Relaxed structures: TaWS2Se2

One point defect at a time was put into TaWS2Se2: S vacancy (next to 3 W); Se-on-W antisite. The perfect cell has 24 atoms. Its lattice was held, and the atoms relaxed.

A neutral S vacancy (next to 3 W) in TaWS2Se2 (P3m1), 24-atom cell, relaxed in PBE+D3(BJ) (VASP):
{"group": "P3m1", "cell": {"a": 6.58, "c": 12.378}, "sites": [["S", "1c", "2/3", "1/3", 0.6134], ["S", "3d", 0.1669, 0.3339, 0.6136], ["S", "3d", 0.501, 0.0021, 0.382], ["Se", "1a", 0, 0, 0.1246], ["Se", "1c", "2/3", "1/3", 0.88], ["Se", "3d", 0.0056, 0.5028, 0.1251], ["Se", "3d", 0.1665, 0.333, 0.8796], ["Ta", "1a", 0, 0, 0.7379], ["Ta", "3d", 0.5002, 0.0004, 0.7386], ["W", "1c", "2/3", "1/3", 0.2607], ["W", "3d", 0.1632, 0.3264, 0.2616]]}

A neutral Se-on-W antisite in TaWS2Se2 (P3m1), 24-atom cell, relaxed in PBE+D3(BJ) (VASP):
24
Lattice="3.2902 -5.6988 0 -6.5804 0 0 0 0 -12.3776" pbc="T T T"
Se -1.661 -4.754 -10.885
Se 1.633 -4.754 -10.885
Se -3.304 -1.908 -10.868
Se -0.014 -1.909 -10.867
Ta -3.304 -3.817 -9.126
Ta -0.014 -3.824 -9.129
Ta -4.954 -0.94 -9.125
Ta -1.655 -0.94 -9.125
S -1.659 -4.749 -7.572
S 1.631 -4.749 -7.572
S -3.304 -1.91 -7.591
S -0.014 -1.911 -7.593
S -4.789 -0.957 -4.81
S -1.819 -0.957 -4.81
S -3.304 -3.847 -4.704
S -0.014 -3.84 -4.672
Se -0.014 -1.224 -3.275
W -1.581 -4.801 -3.205
W 1.552 -4.801 -3.205
W -3.304 -1.952 -3.221
Se -3.304 -3.861 -1.534
Se -0.014 -3.894 -1.471
Se -4.844 -0.987 -1.462
Se -1.764 -0.987 -1.462
